Ni3Ge3S3TeSe2 (Cm)

This crystal was modelled from SnGeSTe (Cm; itself made from GeTe by substitution) by replacing 66.7% of the Te by Se in an ordered pattern, then replacing Sn by Ni.

Method
We optimised the atoms and lattice with plane-wave r2SCAN, keeping the symmetry. For comparison we relaxed it with PBEsol and the machine-learned potential SevenNet-l3i5.

Computing times, on virtual CPUs of a shared Intel Xeon server
Method | k-points | One run
r2SCAN | 5×5×4 | 4 min on 1 CPU
PBEsol | 5×5×4 | 2.7 min on 1 CPU
r2SCAN+rVV10 | 5×5×4 | 2.6 min on 1 CPU
SevenNet-l3i5 | n/a | under 1 s on 1 CPU
One run is the wall time to compute the 12-atom cell from scratch, at fixed geometry with those k-points, plus any analysis of its bands, orbitals and charges, which differs between methods.

The properties listed below are for a state with no moment on Ni. The formation energy's elemental references include the S8 molecule. The density of states is a broadened average over interpolated bands, and can be 20% or more from the value at the Fermi level itself.

Structure
data_Ni3Ge3S3TeSe2
_symmetry_space_group_name_H-M 'Cm'
_symmetry_Int_Tables_number 8
_cell_length_a 6.361
_cell_length_b 10.973
_cell_length_c 6.327
_cell_angle_alpha 90
_cell_angle_beta 109.51
_cell_angle_gamma 90
loop_
_atom_site_label
_atom_site_fract_x
_atom_site_fract_y
_atom_site_fract_z
S1 0.0674 0.1687 0.716
S2 0.5757 0 0.7169
Ge1 0.3206 0.3285 0.9721
Ge2 0.3419 0 0.9834
Ni1 0.8247 0 0.5124
Ni2 0.3437 0.1722 0.51
Se1 0.0897 0.3337 0.2716
Te1 0.0939 0 0.285

Properties
Property | Method and value
Formation energy (eV/atom) | r2SCAN gives −0.105, PBEsol gives −0.185, SevenNet-l3i5 gives −0.121
Volume per atom (Å³) | r2SCAN gives 17.34, PBEsol gives 16.73, SevenNet-l3i5 gives 17.74
Bulk modulus (GPa) | PBEsol gives 93, SevenNet-l3i5 gives 84
Density of states within 0.4 eV of E_F (states/eV per atom) | r2SCAN gives 0.64, PBEsol gives 0.62

It has no band gap in r2SCAN.

Stability
At 0 K, r2SCAN finds a vibration that is very soft or unstable, though PBEsol finds no imaginary vibration at the zone centre.